Relaxed structures: Sc2InN3

In Sc2InN3, every Sc atom was replaced by Ga, Y or Bi. Each began in the structure of Sc2InN3, and the atoms and the lattice relaxed within its symmetry.

Ga2InN3 (P-3m1), unstable to distortion according to a learned potential, relaxed in PBE (VASP):
{"group": "P-3m1", "cell": {"a": 3.127, "c": 15.385}, "sites": [["Ga", "2c", 0, 0, 0.2382], ["Ga", "2d", "1/3", "2/3", 0.0794], ["In", "2d", "1/3", "2/3", 0.5913], ["N", "1a", 0, 0, 0], ["N", "1b", 0, 0, 0.5], ["N", "2d", "1/3", "2/3", 0.3152], ["N", "2d", "1/3", "2/3", 0.8413]]}

Y2InN3 (P-3m1), relaxed in PBE (VASP):
{"group": "P-3m1", "cell": {"a": 3.44, "c": 16.596}, "sites": [["In", "2d", "1/3", "2/3", 0.5808], ["N", "1a", 0, 0, 0], ["N", "1b", 0, 0, 0.5], ["N", "2d", "1/3", "2/3", 0.3382], ["N", "2d", "1/3", "2/3", 0.8288], ["Y", "2c", 0, 0, 0.2573], ["Y", "2d", "1/3", "2/3", 0.0857]]}

Bi2InN3 (P-3m1), unstable to distortion according to a learned potential, relaxed in PBE (VASP):
{"group": "P-3m1", "cell": {"a": 3.539, "c": 17.433}, "sites": [["Bi", "2c", 0, 0, 0.2619], ["Bi", "2d", "1/3", "2/3", 0.0873], ["In", "2d", "1/3", "2/3", 0.5757], ["N", "1a", 0, 0, 0], ["N", "1b", 0, 0, 0.5], ["N", "2d", "1/3", "2/3", 0.3514], ["N", "2d", "1/3", "2/3", 0.8248]]}

Ga2InN3 (P-3m1), held on the lattice of Sc2InN3, relaxed in PBE (VASP):
{"group": "P-3m1", "cell": {"a": 3.246, "c": 15.822}, "sites": [["Ga", "2c", 0, 0, 0.2393], ["Ga", "2d", "1/3", "2/3", 0.0798], ["In", "2d", "1/3", "2/3", 0.5906], ["N", "1a", 0, 0, 0], ["N", "1b", 0, 0, 0.5], ["N", "2d", "1/3", "2/3", 0.3165], ["N", "2d", "1/3", "2/3", 0.8406]]}
